Relaxed structures: WSe3

In WSe3, a fraction x of the W atoms was replaced by Mo. Every composition used one cell of 16 atoms with 4 of these sites, and the atoms and the lattice relaxed.

MoSe3 (P4/ncc), unstable to distortion according to a learned potential, relaxed in PBE+D3(BJ):
{"group": "P4/ncc", "origin": 2, "cell": {"a": 6.181, "c": 11.367}, "sites": [["Mo", "4c", 0.25, 0.25, 0.1926], ["Se", "4c", 0.25, 0.25, 0.4957], ["Se", "8f", 0.1062, 0.6062, 0.25]]}
